Crystal record: HfNb4C5 (R-3m)

This crystal was modelled from HfTa4C5 (R-3m; itself made from TaC by substitution) by replacing Ta by Nb.

Method
PBEsol: plane-wave DFT, gave the structure
PET-OMat-S: machine-learned potential, relaxed for itself

Computing times, on virtual CPUs of a shared Intel Xeon (Granite Rapids) server
Method | k-points | One run
PBEsol | 11×11×11 | 1.7 min on 1 CPU
r2SCAN | 11×11×11 | 2.8 min on 1 CPU
PET-OMat-S | n/a | under 1 s on 1 CPU
One run is the wall time to compute the 10-atom cell from scratch, at fixed geometry with those k-points, plus any analysis of its bands, orbitals and charges, which differs between methods.

The density of states is a broadened average over interpolated bands, and can be 20% or more from the value at the Fermi level itself. In a related crystal, the density of states at E_F still moved on a denser k-mesh. The formation energy's elemental references include diamond-cubic C.

Structure
data_HfNb4C5
_symmetry_space_group_name_H-M 'R-3m'
_symmetry_Int_Tables_number 166
_cell_length_a 3.167
_cell_length_b 3.167
_cell_length_c 38.795
_cell_angle_alpha 90
_cell_angle_beta 90
_cell_angle_gamma 120
loop_
_atom_site_label
_atom_site_fract_x
_atom_site_fract_y
_atom_site_fract_z
C1 0 0 0.2985
C2 0 0 0.1009
C3 0 0 0.5
Hf1 0 0 0
Nb1 0 0 0.4016
Nb2 0 0 0.2002

Properties
Method | Formation energy (eV/atom) | Volume per atom (Å³) | Bulk modulus (GPa) | Density of states at E_F (states/eV per atom)
PBEsol | −0.720 | 11.23 | n/a | 0.28
PET-OMat-S | −0.631 | 11.63 | 270 | n/a

It has no band gap in PBEsol, and the states at the Fermi level are mainly Nb d and C p.

Stability
At 0 K, PET-OMat-S finds no imaginary vibration in a supercell of 40 atoms.